BaMgOS (R3m)

BaMgOS was modelled from SrMgOS (R3m; itself made from MgS by substitution) by replacing Sr by Ba.

Method
We optimised the atoms and lattice with plane-wave PBEsol in Quantum ESPRESSO, keeping the symmetry. We then ran the hybrid HSE06@PBE (GPAW) on the result. For comparison we relaxed it with the machine-learned potential MACE-MPA-0.

Computing times, on virtual CPUs of a shared server
Method | k-points | One run
PBEsol (Quantum ESPRESSO) | 8×8×8 | 1.8 min on 1 CPU
revTPSS (VASP) | 8×8×8 | not given
HSE06@PBE (GPAW) | 5×5×5 | not given
MACE-MPA-0 | n/a | under 1 s on 1 CPU
One run is the wall time to compute the 4-atom cell from scratch, at fixed geometry with those k-points, plus any analysis of its bands, orbitals and charges, which differs between methods.

A machine-learned potential finds that this structure, once disturbed, distorts and gains at least 257 meV per atom. The formation energy's elemental references include the S8 molecule.

Properties
Property | Method and value
Band gap (eV) | PBEsol gives 2.52, HSE06@PBE gives 3.71
Formation energy (eV/atom) | PBEsol gives −1.947, MACE-MPA-0 gives −1.916
Volume per atom (Å³) | PBEsol gives 19.61, MACE-MPA-0 gives 20.34
Harmonic-mean electron mass (m_e) | PBEsol gives 0.306
Harmonic-mean hole mass (m_e) | PBEsol gives 0.71

In PBEsol the gap is direct; the valence edge is mainly S p.

Stability
At 0 K, MACE-MPA-0 finds it unstable against strain.

Structure
data_BaMgOS
_symmetry_space_group_name_H-M 'R3m'
_symmetry_Int_Tables_number 160
_cell_length_a 3.815
_cell_length_b 3.815
_cell_length_c 18.673
_cell_angle_alpha 90
_cell_angle_beta 90
_cell_angle_gamma 120
loop_
_atom_site_label
_atom_site_fract_x
_atom_site_fract_y
_atom_site_fract_z
O1 0 0 0.7439
Mg1 0 0 0.0021
S1 0 0 0.2712
Ba1 0 0 0.4829

Ba has 3 O at 2.58 Å; Mg has 3 S at 2.51 Å.